Relaxed structures: AgAlTe2

A uniaxial stress strained AgAlTe2 along [110]. Positive strain is tensile. The atoms and the rest of the lattice relaxed, so that the only stress is the imposed one.

AgAlTe2 (I-42d), relaxed in r2SCAN+SOC:
{"group": "I-42d", "cell": {"a": 6.374, "c": 12.105}, "sites": [["Ag", "4a", 0, 0, 0], ["Al", "4b", 0, 0, 0.5], ["Te", "8d", 0.2283, 0.75, 0.625]]}

AgAlTe2 (I-42d), -1.6% uniaxial strain along [110], relaxed in r2SCAN:
{"group": "Fdd2", "cell": {"a": 8.872, "b": 9.018, "c": 12.225}, "sites": [["Ag", "8a", 0, 0, 0.0016], ["Al", "8a", 0, 0, 0.5001], ["Te", "16b", 0.0102, 0.2388, 0.6241]]}

AgAlTe2 (I-42d), -1.6% uniaxial strain along [110], relaxed in PBEsol:
{"group": "Fdd2", "cell": {"a": 8.742, "b": 8.887, "c": 12.24}, "sites": [["Ag", "8a", 0, 0, 0.0013], ["Al", "8a", 0, 0, 0.5004], ["Te", "16b", 0.0073, 0.2421, 0.6241]]}

AgAlTe2 (I-42d), -1.6% uniaxial strain along [110], relaxed in r2SCAN+SOC:
{"group": "Fdd2", "cell": {"a": 8.871, "b": 9.015, "c": 12.235}, "sites": [["Ag", "8a", 0, 0, 0.0016], ["Al", "8a", 0, 0, 0.5002], ["Te", "16b", 0.0101, 0.239, 0.6241]]}

AgAlTe2 (I-42d), -0.8% uniaxial strain along [110], relaxed in r2SCAN:
{"group": "Fdd2", "cell": {"a": 8.944, "b": 9.017, "c": 12.162}, "sites": [["Ag", "8a", 0, 0, 0.0008], ["Al", "8a", 0, 0, 0.5001], ["Te", "16b", 0.0106, 0.2389, 0.6246]]}

AgAlTe2 (I-42d), -0.8% uniaxial strain along [110], relaxed in PBEsol:
{"group": "Fdd2", "cell": {"a": 8.813, "b": 8.885, "c": 12.176}, "sites": [["Ag", "8a", 0, 0, 0.0006], ["Al", "8a", 0, 0, 0.5002], ["Te", "16b", 0.0076, 0.2421, 0.6246]]}

AgAlTe2 (I-42d), -0.8% uniaxial strain along [110], relaxed in r2SCAN+SOC:
{"group": "Fdd2", "cell": {"a": 8.943, "b": 9.014, "c": 12.171}, "sites": [["Ag", "8a", 0, 0, 0.0007], ["Al", "8a", 0, 0, 0.5001], ["Te", "16b", 0.0105, 0.2391, 0.6246]]}

AgAlTe2 (I-42d), +0.8% uniaxial strain along [110], relaxed in r2SCAN:
{"group": "Fdd2", "cell": {"a": 9.017, "b": 9.088, "c": 12.031}, "sites": [["Ag", "8a", 0, 0, 0.2507], ["Al", "8a", 0, 0, 0.7501], ["Te", "16b", 0.0109, 0.2387, 0.8746]]}

AgAlTe2 (I-42d), +0.8% uniaxial strain along [110], relaxed in PBEsol:
{"group": "Fdd2", "cell": {"a": 8.884, "b": 8.956, "c": 12.043}, "sites": [["Ag", "8a", 0, 0, 0.2506], ["Al", "8a", 0, 0, 0.7502], ["Te", "16b", 0.0078, 0.2419, 0.8746]]}

AgAlTe2 (I-42d), +0.8% uniaxial strain along [110], relaxed in r2SCAN+SOC:
{"group": "Fdd2", "cell": {"a": 9.015, "b": 9.087, "c": 12.039}, "sites": [["Ag", "8a", 0, 0, 0.2507], ["Al", "8a", 0, 0, 0.7502], ["Te", "16b", 0.0108, 0.2388, 0.8746]]}

AgAlTe2 (I-42d), +1.6% uniaxial strain along [110], relaxed in r2SCAN:
{"group": "Fdd2", "cell": {"a": 9.018, "b": 9.16, "c": 11.963}, "sites": [["Ag", "8a", 0, 0, 0.2513], ["Al", "8a", 0, 0, 0.7504], ["Te", "16b", 0.0109, 0.2384, 0.8742]]}

AgAlTe2 (I-42d), +1.6% uniaxial strain along [110], relaxed in PBEsol:
{"group": "Fdd2", "cell": {"a": 8.884, "b": 9.027, "c": 11.976}, "sites": [["Ag", "8a", 0, 0, 0.2511], ["Al", "8a", 0, 0, 0.7505], ["Te", "16b", 0.0078, 0.2417, 0.8742]]}

AgAlTe2 (I-42d), +1.6% uniaxial strain along [110], relaxed in r2SCAN+SOC:
{"group": "Fdd2", "cell": {"a": 9.017, "b": 9.159, "c": 11.971}, "sites": [["Ag", "8a", 0, 0, 0.2513], ["Al", "8a", 0, 0, 0.7504], ["Te", "16b", 0.0108, 0.2385, 0.8742]]}

AgAlTe2 (I-42d), +1.6% uniaxial strain along [110], other dimensions held, relaxed in r2SCAN:
{"group": "Fdd2", "cell": {"a": 9.016, "b": 9.16, "c": 12.098}, "sites": [["Ag", "8a", 0, 0, 0.2511], ["Al", "8a", 0, 0, 0.7504], ["Te", "16b", 0.011, 0.2383, 0.8742]]}

AgAlTe2 (I-42d), +1.6% uniaxial strain along [110], other dimensions held, relaxed in PBEsol:
{"group": "Fdd2", "cell": {"a": 8.884, "b": 9.027, "c": 12.11}, "sites": [["Ag", "8a", 0, 0, 0.2511], ["Al", "8a", 0, 0, 0.7505], ["Te", "16b", 0.0079, 0.2417, 0.8742]]}

AgAlTe2 (I-42d), +1.6% uniaxial strain along [110], other dimensions held, relaxed in r2SCAN+SOC:
{"group": "Fdd2", "cell": {"a": 9.015, "b": 9.159, "c": 12.105}, "sites": [["Ag", "8a", 0, 0, 0.2513], ["Al", "8a", 0, 0, 0.7503], ["Te", "16b", 0.0109, 0.2383, 0.8742]]}
